Crystal record: ZrSn3Se8 (P2/m)

The starting structure is that of SnSe2 (P-3m1), with 1/4 of the Sn replaced by Zr in one ordered arrangement.

We optimised the atoms and lattice with plane-wave HSE06+D3 in VASP, keeping the symmetry. We then ran SOGGA (VASP) on the result. For comparison we relaxed it with r2SCAN+D3(BJ) (our DFT code) and rVV10 (our DFT code).

Computing times, on virtual CPUs of a shared Intel Xeon server
Method | k-points | One run
HSE06+D3 (VASP) | 2×4×2 | not given
rVV10 (our DFT code) | 4×8×4 | 1.9 min on 6 CPUs
r2SCAN+D3(BJ) (our DFT code) | 4×8×4 | 2 min on 8 CPUs
SOGGA (VASP) | 4×8×4 | not given
One run is the wall time to compute the 12-atom cell from scratch, at fixed geometry with those k-points, plus any analysis of its bands, orbitals and charges, which differs between methods. Semilocal runs correct the energies, forces and stresses of HSE06+D3 (VASP) for a coarse k-mesh, and a single run's time leaves them out.

HSE06+D3 (VASP): In tests on layered crystals, this functional mostly had a layer's own lattice within 1%, but put the layers 2 to 3% too far apart. SOGGA is a GGA for solids, which keeps the gradient expansion to second order. SOGGA typically makes a semiconductor's gap 1.2 eV too narrow. The HSE06+D3 k-mesh is coarse, which can put its gap about 0.05 eV off. The density of states is a broadened average over interpolated bands, and can be 20% or more from the value at the Fermi level itself.

Property | Method and value
Band gap (eV) | HSE06+D3 gives 0.81, r2SCAN+D3(BJ) gives 0.38, rVV10 gives 0.00, SOGGA gives 0.08
Formation energy (eV/atom) | r2SCAN+D3(BJ) gives −0.695, rVV10 gives −0.525
Volume per atom (Å³) | HSE06+D3 gives 26.63, r2SCAN+D3(BJ) gives 26.26, rVV10 gives 26.93
Density of states within 0.4 eV of E_F (states/eV per atom) | rVV10 gives 0.28

In HSE06+D3 the valence edge is mainly Se p; the conduction edge is mainly Sn s, Zr d and Se p.

The crystal is monoclinic, P2/m (No. 10), with a = 9.072 Å, b = 3.797 Å, c = 9.286 Å, β = 92.3°. Its sites are Se 2n (0.293, 1/2, 0.461), 2m (0.046, 0, 0.713), 2n (0.208, 1/2, 0.041), 2m (0.540, 0, 0.210); Zr 1g (1/2, 0, 1/2); Sn 1a (0, 0, 0), 2n (0.747, 1/2, 0.247).